Tetragonal TiCr5Tl2 from first principles

TiCr5Tl2 was built from TiCr5Ga2 (P-4m2) by replacing Ga by Tl.

Method
Structure relaxed by r2SCAN in the program VASP. Also run on that structure: the hybrid HSE06 (VASP). Relaxed separately: PBEsol (GPAW) and the machine-learned potential PET-OMat-S.

Computing times, on virtual CPUs of a shared AMD EPYC server
Method | k-points | One run
r2SCAN (VASP) | 9×9×9 | not given
r2SCAN (GPAW) | 9×9×9 | 4 min on 8 CPUs
PBEsol (GPAW) | 9×9×9 | 2.5 min on 6 CPUs
revTPSS (VASP) | 9×9×9 | not given
OFR2 (VASP) | 9×9×9 | not given
HSE06 (VASP) | 8×8×8 | not given
PET-OMat-S | n/a | under 1 s on 1 CPU
One run is the wall time to compute the 8-atom cell from scratch, at fixed geometry with those k-points, plus any analysis of its bands, orbitals and charges, which differs between methods. HSE06 (VASP) takes its exact exchange from every second k-point along each axis.

A machine-learned potential finds that this structure, once disturbed, distorts and gains at least 12 meV per atom. The properties listed below are for a state with no moment on Cr. HSE06 tends to make a metal's bands too wide and its moments too large, so a GGA is often nearer to measurement. The density of states is a broadened average over interpolated bands, and can be 20% or more from the value at the Fermi level itself.

Structure
The crystal is tetragonal (P-4m2). Its primitive cell in POSCAR format:
TiCr5Tl2
1.0
5.0082 0 0
0 0 -5.0082
0 4.6862 0
Ti Cr Tl
1 5 2
Direct
0 0 0
0 0 0.5
0.5 0.2904 0.2348
0.2904 0.5 0.7652
0.5 0.7096 0.2348
0.7096 0.5 0.7652
0.5 0 0.7275
0 0.5 0.2725

Properties
Property | Method and value
Formation energy (eV/atom) | r2SCAN gives 0.703, PET-OMat-S gives 0.535
Volume per atom (Å³) | r2SCAN gives 14.69, PBEsol gives 14.25, PET-OMat-S gives 15.21
Bulk modulus (GPa) | PET-OMat-S gives 77
Density of states at E_F (states/eV per atom) | r2SCAN gives 0.67, HSE06 gives 0.40, PBEsol gives 0.73

It has no band gap in r2SCAN, and the states at the Fermi level are mainly Cr d. It has none in HSE06 either. In GPAW, r2SCAN gives a density of states at E_F of 0.60 states/eV per atom.

Stability
At 0 K, PET-OMat-S finds it unstable, with imaginary vibration in a supercell of 64 atoms (down to 26i cm⁻¹). In r2SCAN it is unstable against its elements.